Hexagonal Cs3AsO4 from first principles

This crystal was derived from Tl3PO4 (P63) by replacing P by As, then replacing Tl by Cs. Relaxed with PBEsol (VASP) in place of PBEsol (our DFT code), this cell has proportions that differ by 2%, so its geometry is uncertain.

How was it computed?
Our DFT code relaxed the cell in PBEsol, with our DFT code's soft PAW datasets, plane waves to 420 eV, Gaussian smearing of 0.02 eV. That geometry also served for the hybrid DD-PBE0+SOC (our DFT code). A copy was also relaxed with the hybrid HSE06 (our DFT code).

Computing times, on virtual CPUs of a shared Intel Xeon server
Method | k-points | One run
PBEsol (our DFT code) | 3×3×5 | 2 min on 1 CPU
DD-PBE0+SOC (our DFT code) | 2×2×3 | 7.3 min on 6 CPUs
HSE06 (our DFT code) | 2×2×3 | 2.6 min on 2 CPUs
One run is the wall time to compute the 16-atom cell from scratch, at fixed geometry with those k-points, plus any analysis of its bands, orbitals and charges, which differs between methods. One run of DD-PBE0+SOC (our DFT code) leaves out the run for its permittivity. Semilocal runs correct the energies, forces and stresses of HSE06 (our DFT code) for a coarse k-mesh, and a single run's time leaves them out.

DD-PBE0 is a dielectric-dependent global hybrid on PBE, whose share of exact exchange is 1/ε∞. By the cell's electronic permittivity in r2SCAN, 1/ε∞ is 42.2%. The HSE06 k-mesh is coarse, which can put its gap about 0.05 eV off.

Where are the atoms?
data_Cs3AsO4
_symmetry_space_group_name_H-M 'P63'
_symmetry_Int_Tables_number 173
_cell_length_a 9.411
_cell_length_b 9.411
_cell_length_c 6.023
_cell_angle_alpha 90
_cell_angle_beta 90
_cell_angle_gamma 120
loop_
_atom_site_label
_atom_site_fract_x
_atom_site_fract_y
_atom_site_fract_z
O1 0.3333 0.6667 0.1958
O2 0.4847 0.3149 0.067
As1 0.3333 0.6667 0.4801
Cs1 0.0644 0.3828 0.0236

What is known of its stability?
At 0 K, PBEsol finds no imaginary vibration at the zone centre.

What does the calculation predict?
Band gap (eV): PBEsol gives 2.68, HSE06 gives 3.81, DD-PBE0+SOC gives 6.18
Formation energy (eV/atom): PBEsol gives −1.696, HSE06 gives −1.673
Volume per atom (Å³): PBEsol gives 28.87, HSE06 gives 30.22
Mean static permittivity: PBEsol gives 6.1
Bulk modulus (GPa): PBEsol gives 7, HSE06 gives 7
Harmonic-mean electron mass (m_e): PBEsol gives 0.571, HSE06 gives 0.689

In PBEsol the gap is nearly direct; the valence edge is mainly O p. r2SCAN in our DFT code has no result, as it relaxes the crystal to another structure.